Relaxed structures: Te2MoO9

Hydrostatic pressure was applied to Te2MoO9. The atoms and the lattice relaxed at each pressure.

Te2MoO9 (P4/mmm), at 2.5 GPa, relaxed in PBE (VASP):
{"group": "P4/mmm", "cell": {"a": 3.81, "c": 11.426}, "sites": [["Mo", "1a", 0, 0, 0], ["O", "1b", 0, 0, 0.5], ["O", "2f", 0, 0.5, 0], ["O", "2g", 0, 0, 0.1649], ["O", "4i", 0, 0.5, 0.33], ["Te", "2g", 0, 0, 0.333]]}

Te2MoO9 (P4/mmm), at 5 GPa, relaxed in PBE (VASP):
{"group": "P4/mmm", "cell": {"a": 3.793, "c": 11.373}, "sites": [["Mo", "1a", 0, 0, 0], ["O", "1b", 0, 0, 0.5], ["O", "2f", 0, 0.5, 0], ["O", "2g", 0, 0, 0.1651], ["O", "4i", 0, 0.5, 0.33], ["Te", "2g", 0, 0, 0.3331]]}

Te2MoO9 (P4/mmm), at 7.5 GPa, relaxed in PBE (VASP):
{"group": "P4/mmm", "cell": {"a": 3.775, "c": 11.32}, "sites": [["Mo", "1a", 0, 0, 0], ["O", "1b", 0, 0, 0.5], ["O", "2f", 0, 0.5, 0], ["O", "2g", 0, 0, 0.1654], ["O", "4i", 0, 0.5, 0.3301], ["Te", "2g", 0, 0, 0.3333]]}
